Trigonal Ga4Al3N3Sb4 from first principles

This crystal was built from Ga4Al3P3Sb4 (R3m; itself made from GaSb by substitution) by replacing P by N.

How was it computed?
Our DFT code relaxed the cell in r2SCAN, with our DFT code's soft PAW datasets, plane waves to 500 eV, Gaussian smearing of 0.02 eV. A copy was also relaxed with PBEsol (our DFT code) and the machine-learned potential PET-OMAD-S.

Computing times, on virtual CPUs of a shared AMD EPYC server
Method | k-points | One run
r2SCAN (our DFT code) | 7×7×7 | 3.6 min on 1 CPU
PBEsol (our DFT code) | 7×7×7 | 2.1 min on 1 CPU
HSE06 (VASP) | 4×4×4 | not given
HSEsol (our DFT code) | 4×4×4 | 96 s on 4 CPUs
PET-OMAD-S | n/a | under 1 s on 1 CPU
One run is the wall time to compute the 14-atom cell from scratch, at fixed geometry with those k-points, plus any analysis of its bands, orbitals and charges, which differs between methods. Semilocal runs correct the energies, forces and stresses of HSEsol (our DFT code) for a coarse k-mesh, and a single run's time leaves them out.

A machine-learned potential finds that this structure, once disturbed, distorts and gains at least 58 meV per atom.

Where are the atoms?
The crystal is trigonal (R3m). Its primitive cell in extended XYZ format, in Å:
14
Lattice="0 3.2852 -1.8967 0 0 -3.7935 -22.9204 -1.0951 1.8967" pbc="T T T"
Al -16.922 1.095 -1.897
Al -10.558 0 0
Al -2.684 2.19 -3.793
N -18.778 1.095 -1.897
N -12.402 0 0
N -2.285 0 0
Ga -0.338 0 0
Ga -19.2 0 0
Ga -12.872 2.19 -3.793
Ga -6.627 1.095 -1.897
Sb -21.923 0 0
Sb -15.546 2.19 -3.793
Sb -9.206 1.095 -1.897
Sb -5.373 2.19 -3.793

What does the calculation predict?
Method | Formation energy (eV/atom) | Volume per atom (Å³) | Bulk modulus (GPa) | Shear modulus (GPa)
r2SCAN | 0.033 | 20.40 | n/a | n/a
PBEsol | 0.069 | 19.95 | 58 | 13
PET-OMAD-S | 0.047 | 20.09 | n/a | n/a

It has no band gap in r2SCAN. It has none in HSEsol either.

What is known of its stability?
At 0 K, r2SCAN finds no imaginary vibration at the zone centre, though PET-OMAD-S finds it unstable against strain. In r2SCAN it is unstable against its elements.